Crystal record: Ni2SiS4 (Fd-3m)

Ni2SiS4 was modelled from Ni2SiO4 (Fd-3m) by replacing O by S.

The geometry is from r2SCAN (VASP, 520 eV cutoff) under symmetry constraints. Values from PBEsol (VASP) follow a separate relaxation.

Computing times, on virtual CPUs of a shared Intel Xeon server
Method | k-points | One run
r2SCAN (VASP) | 5×5×5 | not given
PBEsol (VASP) | 5×5×5 | not given
MVS (VASP) | 5×5×5 | not given
HSE06 (VASP) | 3×3×3 | not given
PBEsol+DMFT (w2dynamics) | 8×8×8 | 7.6 min on 8 CPUs
One run is the wall time to compute the 14-atom cell from scratch, at fixed geometry with those k-points, plus any analysis of its bands, orbitals and charges, which differs between methods. DMFT's k-points and times are for primitive cells, which can have fewer atoms, and one run covers its bands and all the iterations of its loop.

The properties listed below are for a state with no moment on Ni. The formation energy's elemental references include the S8 molecule. The density of states is a broadened average over interpolated bands, and can be 20% or more from the value at the Fermi level itself. A review of the runs doubts the band gap from PBEsol+DMFT (w2dynamics), as the run may have ended in a false, metastable or unconverged electronic or spin state.

The crystal is cubic (Fd-3m). Its primitive cell in extended XYZ format, in Å:
14
Lattice="0 4.7943 4.7943 4.7943 0 4.7943 4.7943 4.7943 0" pbc="T T T"
S 8.324 8.324 8.324
S 3.662 3.662 3.662
S 3.662 5.927 5.927
S 8.324 6.059 6.059
S 6.059 6.059 8.324
S 5.927 5.927 3.662
S 5.927 3.662 5.927
S 6.059 8.324 6.059
Si 0 0 0
Si 2.397 2.397 2.397
Ni 5.993 5.993 5.993
Ni 5.993 3.596 3.596
Ni 3.596 3.596 5.993
Ni 3.596 5.993 3.596

Method | Formation energy (eV/atom) | Volume per atom (Å³) | Density of states within 0.4 eV of E_F (states/eV per atom)
r2SCAN | −0.408 | 15.74 | 0.75
PBEsol | −0.405 | 15.39 | 0.69

It has no band gap in r2SCAN, and the states at the Fermi level are mainly Ni d and S p. Dynamical mean-field theory (PBEsol+DMFT in w2dynamics; U = 8.9 eV and J = 0.93 eV on Ni d; a static U of 3 eV on S p) describes the paramagnet at 600 K. Such results depend on U and J, and some true Mott insulators stay metals. The paramagnet is a metal whose quasiparticles are damped, so its mass enhancement is rough. It has a mass enhancement of 2.9 and unscreened d moments of up to 0.8 μB.